Relaxed structures: In4AlAs5

Films of In4AlAs5 with (010) faces were cut to different thicknesses. Each has the bulk's composition, and bare surfaces. Indices refer to the conventional cell of the ordered crystal (Cm). On the cubic axes of the simpler crystal in which Al and In aren't told apart, (010) is of the type {110}. The in-plane lattice was held at the bulk's, and all atoms relaxed.

In4AlAs5 (Cm), relaxed in PBE (GPAW):
{"group": "Cm", "cell": {"a": 14.254, "b": 4.302, "c": 10.531, "beta": 119.49}, "sites": [["Al", "2a", 0.4996, 0.5, 0.7505], ["As", "2a", 0.1023, 0.5, 0.3974], ["As", "2a", 0.1885, 0, 0.7961], ["As", "2a", 0.3023, 0.5, 0.2035], ["As", "2a", 0.4107, 0, 0.6183], ["As", "2a", 0.4959, 0.5, 0.9843], ["In", "2a", 0.0976, 0.5, 0.1415], ["In", "2a", 0.2036, 0, 0.5528], ["In", "2a", 0.296, 0.5, 0.9465], ["In", "2a", 0.4034, 0, 0.3591]]}

The (010) surface of In4AlAs5 (Cm), 4.3 Å film, relaxed in PBE (GPAW):
20
Lattice="12.8945 0.0008 0 -2.8701 10.1324 0 0 0 15.1548" pbc="T T F"
As 3.459 1.103 6.121
As -0.937 7.185 6.123
As 10.595 3.044 6.264
As 4.79 5.29 6.325
As 6.09 9.086 6.315
In 3.061 3.476 7.226
In -1.227 9.611 7.157
In 8.811 1.405 7.34
In 10.281 5.48 7.269
Al 4.482 7.518 7.34
Al -0.53 2.452 7.815
In 0.928 6.471 7.815
In 5.269 0.413 7.886
In 8.073 8.542 7.928
In 6.656 4.545 7.997
As 12.673 0.224 8.83
As 1.078 4.02 8.84
As 2.712 8.11 8.891
As 6.945 2.119 9.032
As 8.471 6.17 9.034

The (010) surface of In4AlAs5 (Cm), 6.5 Å film, relaxed in PBE (GPAW):
30
Lattice="12.8945 0.0008 0 -2.8701 10.1324 0 0 0 17.3095" pbc="T T F"
As 3.636 1.033 6.209
As -0.64 7.113 6.207
As 6.329 8.979 6.249
As 4.97 5.24 6.25
As 10.915 2.917 6.363
In 8.815 1.385 6.89
In 3.036 3.528 6.863
In 10.318 5.447 6.868
In -1.261 9.598 6.859
Al 4.487 7.531 6.994
As 12.636 0.162 8.655
In 4.756 0.612 8.655
As 6.951 2.154 8.655
Al 11.924 2.587 8.655
As 1.112 4.042 8.655
In 6.145 4.745 8.655
As 8.447 6.135 8.655
In 0.471 6.664 8.655
As 2.751 8.149 8.655
In 7.577 8.676 8.655
Al 4.487 7.531 10.315
In 8.815 1.385 10.42
In 3.036 3.528 10.447
In 10.318 5.447 10.441
In -1.261 9.598 10.451
As 10.915 2.917 10.947
As 3.636 1.033 11.1
As 4.97 5.24 11.06
As -0.64 7.113 11.103
As 6.329 8.979 11.061

The (010) surface of In4AlAs5 (Cm), 8.6 Å film, relaxed in PBE (GPAW):
40
Lattice="12.8945 0.0008 0 -2.8701 10.1324 0 0 0 19.4643" pbc="T T F"
As 3.637 1.025 6.171
As 4.945 5.239 6.228
As -0.655 7.119 6.182
As 6.311 8.986 6.225
As 10.921 2.932 6.346
In 8.887 1.37 7.014
In 3.091 3.489 6.987
In 10.369 5.436 7.004
In -1.201 9.584 6.979
Al 4.552 7.503 7.111
In 4.906 0.528 8.48
Al 12.023 2.571 8.547
In 6.256 4.683 8.495
In 0.594 6.629 8.504
In 7.694 8.656 8.5
As 12.697 0.16 8.712
As 7.029 2.125 8.722
As 1.177 4.016 8.729
As 8.496 6.119 8.729
As 2.845 8.097 8.778
As 3.484 1.052 10.736
As 10.727 3.031 10.686
As -0.853 7.191 10.742
As 6.189 9.083 10.735
As 4.815 5.226 10.752
Al 4.141 7.636 10.918
In 8.477 1.563 10.96
In 2.682 3.589 10.965
In 9.918 5.594 10.984
In -1.626 9.749 10.969
Al -0.461 2.436 12.354
In 1.004 6.436 12.45
In 5.357 0.369 12.461
In 6.681 4.519 12.485
In 8.103 8.556 12.478
As 3.039 7.998 13.118
As 12.827 0.173 13.237
As 1.299 3.919 13.239
As 7.227 2.053 13.282
As 8.649 6.092 13.293
